Relaxed structures: K3TaSeTe3

The Se and Te atoms of K3TaSeTe3 were arranged in different patterns on the sites that they share. All patterns used one cell of 16 atoms with 8 of these sites, and the atoms and the lattice relaxed.

K3TaSeTe3 (Cm), Cm order with 50% unlike pairs, relaxed in HSE06 (VASP):
{"group": "Cm", "cell": {"a": 8.579, "b": 12.617, "c": 7.083, "beta": 125.96}, "sites": [["K", "2a", 0.0949, 0, 0.5942], ["K", "4b", 0.4274, 0.2369, 0.1282], ["Se", "2a", 0.1191, 0.5, 0.3047], ["Ta", "2a", 0.1239, 0.5, 0.6412], ["Te", "2a", 0.4846, 0.5, 0.0041], ["Te", "4b", 0.4527, 0.1734, 0.6411]]}

K3TaSeTe3 (Cm), Cm order with 50% unlike pairs, relaxed in PBEsol (GPAW):
{"group": "Cm", "cell": {"a": 8.375, "b": 12.34, "c": 6.95, "beta": 126.63}, "sites": [["K", "2a", 0.0996, 0, 0.6022], ["K", "4b", 0.4263, 0.2386, 0.13], ["Se", "2a", 0.1164, 0.5, 0.2927], ["Ta", "2a", 0.1226, 0.5, 0.6381], ["Te", "2a", 0.4952, 0.5, 0.0126], ["Te", "4b", 0.4482, 0.1775, 0.6385]]}

K3TaSeTe3 (Cm), Cm order with 50% unlike pairs, relaxed in r2SCAN (VASP):
{"group": "Cm", "cell": {"a": 8.531, "b": 12.506, "c": 7.067, "beta": 125.95}, "sites": [["K", "2a", 0.0962, 0, 0.5955], ["K", "4b", 0.4255, 0.2368, 0.1282], ["Se", "2a", 0.12, 0.5, 0.3022], ["Ta", "2a", 0.1244, 0.5, 0.6407], ["Te", "2a", 0.488, 0.5, 0.0062], ["Te", "4b", 0.4516, 0.1756, 0.6409]]}

K3TaSeTe3 (Cm), Cm order with 44% unlike pairs, relaxed in PBEsol (GPAW):
{"group": "Cm", "cell": {"a": 12.529, "b": 10.963, "c": 8.396, "beta": 96.73}, "sites": [["K", "2a", 0.3379, 0.5, 0.35], ["K", "2a", 0.3452, 0, 0.8314], ["K", "4b", 0.0714, 0.2311, 0.7721], ["K", "4b", 0.0715, 0.2666, 0.2746], ["Se", "4b", 0.3066, 0.3236, 0.6634], ["Ta", "2a", 0.3083, 0.5, 0.8296], ["Ta", "2a", 0.3109, 0, 0.3312], ["Te", "2a", 0.1394, 0.5, 0.9946], ["Te", "2a", 0.1444, 0, 0.4977], ["Te", "2a", 0.49, 0.5, 0.0206], ["Te", "2a", 0.4945, 0, 0.5146], ["Te", "4b", 0.3066, 0.19, 0.1463]]}

K3TaSeTe3 (Cm), Cm order with 44% unlike pairs, relaxed in r2SCAN (VASP):
{"group": "Cm", "cell": {"a": 12.781, "b": 11.111, "c": 8.608, "beta": 91.95}, "sites": [["K", "2a", 0.3191, 0.5, 0.3499], ["K", "2a", 0.3326, 0, 0.8307], ["K", "4b", 0.0667, 0.2528, 0.2651], ["K", "4b", 0.0701, 0.2423, 0.7637], ["Se", "4b", 0.3155, 0.3259, 0.6716], ["Ta", "2a", 0.3143, 0.5, 0.8334], ["Ta", "2a", 0.3162, 0, 0.3372], ["Te", "2a", 0.1412, 0.5, 0.9977], ["Te", "2a", 0.1469, 0, 0.5055], ["Te", "2a", 0.4881, 0.5, 0.0105], ["Te", "2a", 0.4933, 0, 0.5044], ["Te", "4b", 0.3131, 0.1874, 0.1563]]}

K3TaSeTe3 (Cmc21), Cm order with 39% unlike pairs, relaxed in PBEsol (GPAW):
{"group": "Cmc2_1", "cell": {"a": 12.552, "b": 10.895, "c": 8.427}, "sites": [["K", "4a", 0, 0.2288, 0.7031], ["K", "8b", 0.2491, 0.0036, 0.1314], ["Se", "4a", 0, 0.065, 0.0396], ["Ta", "4a", 0, 0.2448, 0.1996], ["Te", "4a", 0, 0.4329, 0.0101], ["Te", "8b", 0.1753, 0.2493, 0.3718]]}

K3TaSeTe3 (Cmc21), Cm order with 39% unlike pairs, relaxed in r2SCAN (VASP):
{"group": "Cmc2_1", "cell": {"a": 12.732, "b": 11.166, "c": 8.587}, "sites": [["K", "4a", 0, 0.2232, 0.704], ["K", "8b", 0.2491, 0.4953, 0.6292], ["Se", "4a", 0, 0.0657, 0.0459], ["Ta", "4a", 0, 0.2429, 0.2], ["Te", "4a", 0, 0.4253, 0.0105], ["Te", "8b", 0.1735, 0.2488, 0.37]]}
